Relaxed structures: Sn2GeS2Se4

Sheets with different numbers of layers were taken from layered Sn2GeS2Se4, stacked as in the bulk. Each sheet stands free in vacuum, and its atoms and in-plane lattice relaxed.

Sn2GeS2Se4 (C2/m), relaxed in rVV10 (our DFT code):
{"group": "C2/m", "cell": {"a": 13.522, "b": 3.808, "c": 8.811, "beta": 102.44}, "sites": [["Ge", "2c", 0, 0, 0.5], ["S", "4i", 0.1957, 0.5, 0.1397], ["Se", "4i", 0.0168, 0, 0.8072], ["Se", "4i", 0.1407, 0.5, 0.5169], ["Sn", "4i", 0.1663, 0.5, 0.8351]]}

A sheet of Sn2GeS2Se4 (C2/m), 1 layer, relaxed in HSE06+D3 (VASP):
9
Lattice="3.6823 0 0 -1.8411 9.574 0 0 0 16.2008" pbc="T T F"
Se 0 5.378 6.595
Se 1.841 8.408 6.561
S 1.841 2.106 6.653
Sn 0 3.171 8.09
Ge 1.841 6.37 8.1
Sn 0 9.568 8.111
S 0 1.059 9.548
Se 1.841 4.331 9.64
Se 0 7.361 9.606

A sheet of Sn2GeS2Se4 (C2/m), 1 layer, relaxed in rVV10 (our DFT code):
9
Lattice="3.7717 0 0 -1.8859 9.7924 0 0 0 16.2008" pbc="T T F"
Se 0 5.496 6.539
Se 1.886 8.61 6.506
S 1.886 2.157 6.614
Sn 0 3.242 8.092
Ge 1.886 6.515 8.1
Sn 0 9.787 8.109
S 0 1.081 9.586
Se 1.886 4.42 9.694
Se 0 7.533 9.662

A sheet of Sn2GeS2Se4 (C2/m), 1 layer, relaxed in r2SCAN+D3(BJ) (our DFT code):
9
Lattice="3.6943 0 0 -1.8472 9.602 0 0 0 16.2008" pbc="T T F"
Se 1.847 8.44 6.548
S 1.847 2.116 6.642
Se 0 5.392 6.584
Sn 0 3.18 8.093
Ge 1.847 6.388 8.1
Sn 0 9.596 8.107
S 0 1.059 9.559
Se 0 7.384 9.617
Se 1.847 4.336 9.653

A sheet of Sn2GeS2Se4 (C2/m), 1 layer, relaxed in r2SCAN+D3(BJ)-ATM (our DFT code):
9
Lattice="3.6957 0 0 -1.8478 9.6034 0 0 0 16.2008" pbc="T T F"
Se 1.848 8.441 6.549
S 1.848 2.115 6.643
Se 0 5.393 6.585
Sn 0 3.181 8.093
Ge 1.848 6.389 8.1
Sn 0 9.597 8.108
S 0 1.059 9.558
Se 0 7.385 9.616
Se 1.848 4.337 9.651

A sheet of Sn2GeS2Se4 (C2/m), 2 layers, relaxed in HSE06+D3 (VASP):
18
Lattice="3.6819 0 0 -1.8409 9.5735 0 0 0 22.0413" pbc="T T F"
S 1.841 2.088 6.446
Se 0 5.36 6.389
Se 1.841 8.389 6.355
Sn 0 3.153 7.884
Ge 1.841 6.351 7.895
Sn 0 9.548 7.903
S 0 1.04 9.337
Se 1.841 4.31 9.434
Se 0 7.341 9.4
Se 1.841 2.02 12.608
Se 1.841 8.562 12.641
S 0 5.289 12.704
Sn 1.841 6.355 14.138
Ge 0 9.552 14.147
Sn 0 3.176 14.157
S 1.841 4.242 15.595
Se 0 0.969 15.652
Se 0 7.514 15.686

A sheet of Sn2GeS2Se4 (C2/m), 2 layers, relaxed in rVV10 (our DFT code):
18
Lattice="3.7913 0 0 -1.8956 9.8321 0 0 0 22.0413" pbc="T T F"
Se 0 5.504 6.525
Se 1.896 8.613 6.472
S 1.896 2.149 6.575
Sn 0 3.233 8.054
Ge 1.896 6.52 8.087
Sn 0 9.806 8.052
S 0 1.059 9.526
Se 0 7.56 9.641
Se 1.896 4.396 9.67
Se 1.896 2.105 12.371
Se 1.896 8.773 12.4
S 0 5.441 12.516
Sn 0 3.268 13.987
Sn 1.896 6.526 13.989
Ge 0 9.812 13.955
Se 0 0.997 15.517
S 1.896 4.351 15.467
Se 0 7.72 15.57

A sheet of Sn2GeS2Se4 (C2/m), 2 layers, relaxed in r2SCAN+D3(BJ) (our DFT code):
18
Lattice="3.6976 0 0 -1.8488 9.6053 0 0 0 22.0413" pbc="T T F"
Se 1.849 8.423 6.425
S 1.849 2.101 6.517
Se 0 5.379 6.465
Sn 0 3.165 7.969
Ge 1.849 6.374 7.981
Sn 0 9.583 7.979
S 0 1.042 9.426
Se 1.849 4.317 9.531
Se 0 7.372 9.496
Se 1.849 2.034 12.511
Se 1.849 8.584 12.546
S 0 5.309 12.615
Sn 0 3.186 14.073
Sn 1.849 6.373 14.062
Ge 0 9.582 14.06
S 1.849 4.25 15.524
Se 0 0.972 15.576
Se 0 7.533 15.616

A sheet of Sn2GeS2Se4 (C2/m), 2 layers, relaxed in r2SCAN+D3(BJ)-ATM (our DFT code):
18
Lattice="3.6997 0 0 -1.8499 9.6111 0 0 0 22.0413" pbc="T T F"
Se 0 5.374 6.444
Se 1.85 8.421 6.404
S 1.85 2.094 6.497
Sn 0 3.159 7.948
Ge 1.85 6.37 7.959
Sn 0 9.581 7.958
S 0 1.035 9.405
Se 1.85 4.313 9.509
Se 0 7.369 9.474
Se 1.85 2.041 12.532
S 0 5.319 12.636
Se 1.85 8.596 12.567
Sn 0 3.195 14.094
Sn 1.85 6.385 14.083
Ge 0 9.596 14.082
S 1.85 4.26 15.545
Se 0 0.98 15.598
Se 0 7.545 15.637
